Relaxed structures: CaSnTe2

Biaxial strain was applied to CaSnTe2 in the (001) plane. Positive strain is tensile. The atoms and the rest of the lattice relaxed, so that the only stress is the imposed one.

CaSnTe2 (P4/mmm), relaxed in SOGGA11 (VASP):
{"group": "P4/mmm", "cell": {"a": 4.472, "c": 6.321}, "sites": [["Ca", "1a", 0, 0, 0], ["Sn", "1d", 0.5, 0.5, 0.5], ["Te", "1b", 0, 0, 0.5], ["Te", "1c", 0.5, 0.5, 0]]}

CaSnTe2 (P4/mmm), relaxed in revTPSS (VASP):
{"group": "P4/mmm", "cell": {"a": 4.496, "c": 6.35}, "sites": [["Ca", "1a", 0, 0, 0], ["Sn", "1d", 0.5, 0.5, 0.5], ["Te", "1b", 0, 0, 0.5], ["Te", "1c", 0.5, 0.5, 0]]}

CaSnTe2 (P4/mmm), -1.5% biaxial strain in the (001) plane, relaxed in r2SCAN (VASP):
{"group": "P4/mmm", "cell": {"a": 4.451, "c": 6.404}, "sites": [["Ca", "1a", 0, 0, 0], ["Sn", "1d", 0.5, 0.5, 0.5], ["Te", "1b", 0, 0, 0.5], ["Te", "1c", 0.5, 0.5, 0]]}

CaSnTe2 (P4/mmm), -1.5% biaxial strain in the (001) plane, relaxed in PBEsol (Quantum ESPRESSO):
{"group": "P4/mmm", "cell": {"a": 4.386, "c": 6.306}, "sites": [["Ca", "1a", 0, 0, 0], ["Sn", "1d", 0.5, 0.5, 0.5], ["Te", "1b", 0, 0, 0.5], ["Te", "1c", 0.5, 0.5, 0]]}

CaSnTe2 (P4/mmm), -1.5% biaxial strain in the (001) plane, relaxed in SOGGA11 (VASP):
{"group": "P4/mmm", "cell": {"a": 4.405, "c": 6.333}, "sites": [["Ca", "1a", 0, 0, 0], ["Sn", "1d", 0.5, 0.5, 0.5], ["Te", "1b", 0, 0, 0.5], ["Te", "1c", 0.5, 0.5, 0]]}

CaSnTe2 (P4/mmm), -1.5% biaxial strain in the (001) plane, relaxed in LDA (GPAW):
{"group": "P4/mmm", "cell": {"a": 4.341, "c": 6.242}, "sites": [["Ca", "1a", 0, 0, 0], ["Sn", "1d", 0.5, 0.5, 0.5], ["Te", "1b", 0, 0, 0.5], ["Te", "1c", 0.5, 0.5, 0]]}

CaSnTe2 (P4/mmm), -1.5% biaxial strain in the (001) plane, relaxed in revTPSS (VASP):
{"group": "P4/mmm", "cell": {"a": 4.429, "c": 6.365}, "sites": [["Ca", "1a", 0, 0, 0], ["Sn", "1d", 0.5, 0.5, 0.5], ["Te", "1b", 0, 0, 0.5], ["Te", "1c", 0.5, 0.5, 0]]}

CaSnTe2 (P4/mmm), -3% biaxial strain in the (001) plane, relaxed in r2SCAN (VASP):
{"group": "P4/mmm", "cell": {"a": 4.383, "c": 6.424}, "sites": [["Ca", "1a", 0, 0, 0], ["Sn", "1d", 0.5, 0.5, 0.5], ["Te", "1b", 0, 0, 0.5], ["Te", "1c", 0.5, 0.5, 0]]}

CaSnTe2 (P4/mmm), -3% biaxial strain in the (001) plane, relaxed in PBEsol (Quantum ESPRESSO):
{"group": "P4/mmm", "cell": {"a": 4.319, "c": 6.324}, "sites": [["Ca", "1a", 0, 0, 0], ["Sn", "1d", 0.5, 0.5, 0.5], ["Te", "1b", 0, 0, 0.5], ["Te", "1c", 0.5, 0.5, 0]]}

CaSnTe2 (P4/mmm), -3% biaxial strain in the (001) plane, relaxed in SOGGA11 (VASP):
{"group": "P4/mmm", "cell": {"a": 4.338, "c": 6.345}, "sites": [["Ca", "1a", 0, 0, 0], ["Sn", "1d", 0.5, 0.5, 0.5], ["Te", "1b", 0, 0, 0.5], ["Te", "1c", 0.5, 0.5, 0]]}

CaSnTe2 (P4/mmm), -3% biaxial strain in the (001) plane, relaxed in LDA (GPAW):
{"group": "P4/mmm", "cell": {"a": 4.275, "c": 6.258}, "sites": [["Ca", "1a", 0, 0, 0], ["Sn", "1d", 0.5, 0.5, 0.5], ["Te", "1b", 0, 0, 0.5], ["Te", "1c", 0.5, 0.5, 0]]}

CaSnTe2 (P4/mmm), -3% biaxial strain in the (001) plane, relaxed in revTPSS (VASP):
{"group": "P4/mmm", "cell": {"a": 4.361, "c": 6.38}, "sites": [["Ca", "1a", 0, 0, 0], ["Sn", "1d", 0.5, 0.5, 0.5], ["Te", "1b", 0, 0, 0.5], ["Te", "1c", 0.5, 0.5, 0]]}

CaSnTe2 (P4/mmm), -4.5% biaxial strain in the (001) plane, relaxed in r2SCAN (VASP):
{"group": "P4/mmm", "cell": {"a": 4.316, "c": 6.446}, "sites": [["Ca", "1a", 0, 0, 0], ["Sn", "1d", 0.5, 0.5, 0.5], ["Te", "1b", 0, 0, 0.5], ["Te", "1c", 0.5, 0.5, 0]]}

CaSnTe2 (P4/mmm), -4.5% biaxial strain in the (001) plane, relaxed in PBEsol (Quantum ESPRESSO):
{"group": "P4/mmm", "cell": {"a": 4.253, "c": 6.343}, "sites": [["Ca", "1a", 0, 0, 0], ["Sn", "1d", 0.5, 0.5, 0.5], ["Te", "1b", 0, 0, 0.5], ["Te", "1c", 0.5, 0.5, 0]]}

CaSnTe2 (P4/mmm), -4.5% biaxial strain in the (001) plane, relaxed in SOGGA11 (VASP):
{"group": "P4/mmm", "cell": {"a": 4.271, "c": 6.36}, "sites": [["Ca", "1a", 0, 0, 0], ["Sn", "1d", 0.5, 0.5, 0.5], ["Te", "1b", 0, 0, 0.5], ["Te", "1c", 0.5, 0.5, 0]]}

CaSnTe2 (P4/mmm), -4.5% biaxial strain in the (001) plane, relaxed in LDA (GPAW):
{"group": "P4/mmm", "cell": {"a": 4.209, "c": 6.277}, "sites": [["Ca", "1a", 0, 0, 0], ["Sn", "1d", 0.5, 0.5, 0.5], ["Te", "1b", 0, 0, 0.5], ["Te", "1c", 0.5, 0.5, 0]]}

CaSnTe2 (P4/mmm), -4.5% biaxial strain in the (001) plane, relaxed in revTPSS (VASP):
{"group": "P4/mmm", "cell": {"a": 4.294, "c": 6.396}, "sites": [["Ca", "1a", 0, 0, 0], ["Sn", "1d", 0.5, 0.5, 0.5], ["Te", "1b", 0, 0, 0.5], ["Te", "1c", 0.5, 0.5, 0]]}

CaSnTe2 (P4/mmm), -4.5% biaxial strain in the (001) plane, other dimensions held, relaxed in r2SCAN (VASP):
{"group": "P4/mmm", "cell": {"a": 4.316, "c": 6.384}, "sites": [["Ca", "1a", 0, 0, 0], ["Sn", "1d", 0.5, 0.5, 0.5], ["Te", "1b", 0, 0, 0.5], ["Te", "1c", 0.5, 0.5, 0]]}

CaSnTe2 (P4/mmm), -4.5% biaxial strain in the (001) plane, other dimensions held, relaxed in PBEsol (Quantum ESPRESSO):
{"group": "P4/mmm", "cell": {"a": 4.253, "c": 6.29}, "sites": [["Ca", "1a", 0, 0, 0], ["Sn", "1d", 0.5, 0.5, 0.5], ["Te", "1b", 0, 0, 0.5], ["Te", "1c", 0.5, 0.5, 0]]}

CaSnTe2 (P4/mmm), -4.5% biaxial strain in the (001) plane, other dimensions held, relaxed in SOGGA11 (VASP):
{"group": "P4/mmm", "cell": {"a": 4.271, "c": 6.321}, "sites": [["Ca", "1a", 0, 0, 0], ["Sn", "1d", 0.5, 0.5, 0.5], ["Te", "1b", 0, 0, 0.5], ["Te", "1c", 0.5, 0.5, 0]]}

CaSnTe2 (P4/mmm), -4.5% biaxial strain in the (001) plane, other dimensions held, relaxed in LDA (GPAW):
{"group": "P4/mmm", "cell": {"a": 4.209, "c": 6.226}, "sites": [["Ca", "1a", 0, 0, 0], ["Sn", "1d", 0.5, 0.5, 0.5], ["Te", "1b", 0, 0, 0.5], ["Te", "1c", 0.5, 0.5, 0]]}

CaSnTe2 (P4/mmm), -4.5% biaxial strain in the (001) plane, other dimensions held, relaxed in revTPSS (VASP):
{"group": "P4/mmm", "cell": {"a": 4.294, "c": 6.35}, "sites": [["Ca", "1a", 0, 0, 0], ["Sn", "1d", 0.5, 0.5, 0.5], ["Te", "1b", 0, 0, 0.5], ["Te", "1c", 0.5, 0.5, 0]]}
